Relaxed structures: Mn4ZnN3

The amount of Cd in Mn4ZnN3 was varied, by putting it in place of one Zn atom in cells of 48 and 32 atoms. In each cell the atoms and the lattice relaxed.

Mn4ZnN3 (P63/mmc), spin-polarized, relaxed in r2SCAN:
{"group": "P6_3/mmc", "cell": {"a": 2.942, "c": 22.778}, "sites": [["Mn", "4e", 0, 0, 0.158], ["Mn", "4f", "1/3", "2/3", 0.053], ["N", "2a", 0, 0, 0], ["N", "4f", "1/3", "2/3", 0.6048], ["Zn", "2c", "1/3", "2/3", 0.25]]}

Mn4ZnN3 (P63/mmc), spin-polarized, relaxed in r2SCAN+rVV10:
{"group": "P6_3/mmc", "cell": {"a": 2.921, "c": 22.663}, "sites": [["Mn", "4e", 0, 0, 0.1581], ["Mn", "4f", "1/3", "2/3", 0.0531], ["N", "2a", 0, 0, 0], ["N", "4f", "1/3", "2/3", 0.6046], ["Zn", "2c", "1/3", "2/3", 0.25]]}

Cd substituting for Zn in Mn4ZnN3 (P63/mmc), 16.7% Cd, spin-polarized, relaxed in r2SCAN:
{"group": "P-62m", "cell": {"a": 5.106, "c": 22.932}, "sites": [["Cd", "1a", 0, 0, 0], ["Mn", "2e", 0, 0, 0.1992], ["Mn", "4h", "1/3", "2/3", 0.1997], ["Mn", "6i", 0, 0.3332, 0.3046], ["Mn", "6i", 0, 0.6599, 0.0955], ["Mn", "6i", 0, 0.6666, 0.4088], ["N", "2e", 0, 0, 0.3562], ["N", "4h", "1/3", "2/3", 0.3563], ["N", "6i", 0, 0.3318, 0.148], ["N", "6i", 0, 0.6668, 0.252], ["Zn", "2c", "1/3", "2/3", 0], ["Zn", "3g", 0, 0.3333, 0.5]]}

Cd substituting for Zn in Mn4ZnN3 (P63/mmc), 16.7% Cd, spin-polarized, relaxed in PBEsol:
{"group": "P-62m", "cell": {"a": 4.885, "c": 22.031}, "sites": [["Cd", "1a", 0, 0, 0], ["Mn", "2e", 0, 0, 0.1974], ["Mn", "4h", "1/3", "2/3", 0.1974], ["Mn", "6i", 0, 0.3334, 0.3063], ["Mn", "6i", 0, 0.6616, 0.0991], ["Mn", "6i", 0, 0.6667, 0.4049], ["N", "2e", 0, 0, 0.3608], ["N", "4h", "1/3", "2/3", 0.3608], ["N", "6i", 0, 0.3308, 0.1427], ["N", "6i", 0, 0.6663, 0.2518], ["Zn", "2c", "1/3", "2/3", 0], ["Zn", "3g", 0, 0.3333, 0.5]]}

Cd substituting for Zn in Mn4ZnN3 (P63/mmc), 16.7% Cd, spin-polarized, relaxed in r2SCAN+rVV10:
{"group": "P-62m", "cell": {"a": 5.072, "c": 22.829}, "sites": [["Cd", "1a", 0, 0, 0], ["Mn", "2e", 0, 0, 0.1991], ["Mn", "4h", "1/3", "2/3", 0.1994], ["Mn", "6i", 0, 0.3332, 0.3049], ["Mn", "6i", 0, 0.6598, 0.0954], ["Mn", "6i", 0, 0.6666, 0.4089], ["N", "2e", 0, 0, 0.3561], ["N", "4h", "1/3", "2/3", 0.3561], ["N", "6i", 0, 0.3317, 0.1481], ["N", "6i", 0, 0.6667, 0.2521], ["Zn", "2c", "1/3", "2/3", 0], ["Zn", "3g", 0, 0.3333, 0.5]]}

Cd substituting for Zn in Mn4ZnN3 (P63/mmc), 25% Cd, spin-polarized, relaxed in r2SCAN:
{"group": "P-6m2", "cell": {"a": 2.954, "c": 45.996}, "sites": [["Cd", "1a", 0, 0, 0], ["Mn", "2g", 0, 0, 0.103], ["Mn", "2g", 0, 0, 0.4026], ["Mn", "2h", "1/3", "2/3", 0.1554], ["Mn", "2h", "1/3", "2/3", 0.3502], ["Mn", "2i", "2/3", "1/3", 0.0514], ["Mn", "2i", "2/3", "1/3", 0.2073], ["Mn", "2i", "2/3", "1/3", 0.2983], ["Mn", "2i", "2/3", "1/3", 0.4545], ["N", "2g", 0, 0, 0.1811], ["N", "2g", 0, 0, 0.3245], ["N", "2h", "1/3", "2/3", 0.0772], ["N", "2h", "1/3", "2/3", 0.4283], ["N", "2i", "2/3", "1/3", 0.1292], ["N", "2i", "2/3", "1/3", 0.3764], ["Zn", "1b", 0, 0, 0.5], ["Zn", "2h", "1/3", "2/3", 0.2528]]}

Cd substituting for Zn in Mn4ZnN3 (P63/mmc), 25% Cd, spin-polarized, relaxed in PBEsol:
{"group": "P-6m2", "cell": {"a": 2.825, "c": 44.138}, "sites": [["Cd", "1a", 0, 0, 0], ["Mn", "2g", 0, 0, 0.1019], ["Mn", "2g", 0, 0, 0.4035], ["Mn", "2h", "1/3", "2/3", 0.1561], ["Mn", "2h", "1/3", "2/3", 0.3492], ["Mn", "2i", "2/3", "1/3", 0.0529], ["Mn", "2i", "2/3", "1/3", 0.2053], ["Mn", "2i", "2/3", "1/3", 0.3001], ["Mn", "2i", "2/3", "1/3", 0.4526], ["N", "2g", 0, 0, 0.1833], ["N", "2g", 0, 0, 0.322], ["N", "2h", "1/3", "2/3", 0.0745], ["N", "2h", "1/3", "2/3", 0.4307], ["N", "2i", "2/3", "1/3", 0.1289], ["N", "2i", "2/3", "1/3", 0.3763], ["Zn", "1b", 0, 0, 0.5], ["Zn", "2h", "1/3", "2/3", 0.2527]]}

Cd substituting for Zn in Mn4ZnN3 (P63/mmc), 25% Cd, spin-polarized, relaxed in r2SCAN+rVV10:
{"group": "P-6m2", "cell": {"a": 2.935, "c": 45.768}, "sites": [["Cd", "1a", 0, 0, 0], ["Mn", "2g", 0, 0, 0.1029], ["Mn", "2g", 0, 0, 0.4027], ["Mn", "2h", "1/3", "2/3", 0.1554], ["Mn", "2h", "1/3", "2/3", 0.3501], ["Mn", "2i", "2/3", "1/3", 0.0513], ["Mn", "2i", "2/3", "1/3", 0.2074], ["Mn", "2i", "2/3", "1/3", 0.2982], ["Mn", "2i", "2/3", "1/3", 0.4546], ["N", "2g", 0, 0, 0.1811], ["N", "2g", 0, 0, 0.3245], ["N", "2h", "1/3", "2/3", 0.0773], ["N", "2h", "1/3", "2/3", 0.4283], ["N", "2i", "2/3", "1/3", 0.1292], ["N", "2i", "2/3", "1/3", 0.3764], ["Zn", "1b", 0, 0, 0.5], ["Zn", "2h", "1/3", "2/3", 0.2528]]}
